Relaxed structures: Pb2Zn2SSe3

In Pb2Zn2SSe3, every Zn atom was replaced by Cd or Hg. Each began in the structure of Pb2Zn2SSe3, and the atoms and the lattice relaxed within its symmetry.

Pb2Zn2SSe3 (Cm), unstable to distortion according to a learned potential, relaxed in SCAN+rVV10 (VASP):
{"group": "Cm", "cell": {"a": 14.355, "b": 3.855, "c": 7.018, "beta": 95.67}, "sites": [["Pb", "2a", 0.2389, 0, 0.7589], ["Pb", "2a", 0.2414, 0.5, 0.2541], ["S", "2a", 0.4173, 0, 0.1247], ["Se", "2a", 0.1195, 0.5, 0.9115], ["Se", "2a", 0.1229, 0, 0.4092], ["Se", "2a", 0.4132, 0.5, 0.6249], ["Zn", "2a", 0.4733, 0, 0.4483], ["Zn", "2a", 0.4735, 0.5, 0.9685]]}

Pb2Hg2SSe3 (Cm), unstable to distortion according to a learned potential, relaxed in r2SCAN (GPAW) (doubtful: it relaxed to a cell whose proportions differ from the given one's by over 8%):
{"group": "Cm", "cell": {"a": 15.244, "b": 4.212, "c": 6.971, "beta": 100.7}, "sites": [["Hg", "2a", 0.0054, 0, 0.9946], ["Hg", "2a", 0.4955, 0, 0.4859], ["Pb", "2a", 0.248, 0.5, 0.2477], ["Pb", "2a", 0.2601, 0, 0.7651], ["S", "2a", 0.3504, 0, 0.1411], ["Se", "2a", 0.0868, 0, 0.3422], ["Se", "2a", 0.1435, 0.5, 0.8642], ["Se", "2a", 0.4101, 0.5, 0.6593]]}

Pb2Hg2SSe3 (Cm), unstable to distortion according to a learned potential, relaxed in SCAN+rVV10 (VASP) (doubtful: it relaxed to a cell whose proportions differ from the given one's by over 8%):
{"group": "Cm", "cell": {"a": 15.161, "b": 4.18, "c": 6.891, "beta": 100.78}, "sites": [["Hg", "2a", 0.0046, 0, 0.9955], ["Hg", "2a", 0.4957, 0, 0.4859], ["Pb", "2a", 0.2484, 0.5, 0.2496], ["Pb", "2a", 0.2597, 0, 0.7623], ["S", "2a", 0.3513, 0, 0.1424], ["Se", "2a", 0.0871, 0, 0.343], ["Se", "2a", 0.143, 0.5, 0.8625], ["Se", "2a", 0.4101, 0.5, 0.6587]]}

Pb2Cd2SSe3 (Cm), held on the lattice of Pb2Zn2SSe3, relaxed in PBEsol (GPAW):
{"group": "Cm", "cell": {"a": 13.636, "b": 3.827, "c": 7.105, "beta": 95.76}, "sites": [["Cd", "2a", 0.0099, 0.5, 0.5388], ["Cd", "2a", 0.0125, 0, 0.0185], ["Pb", "2a", 0.2473, 0, 0.754], ["Pb", "2a", 0.2534, 0.5, 0.2479], ["S", "2a", 0.108, 0.5, 0.874], ["Se", "2a", 0.1078, 0, 0.3732], ["Se", "2a", 0.3783, 0.5, 0.5995], ["Se", "2a", 0.3828, 0, 0.094]]}
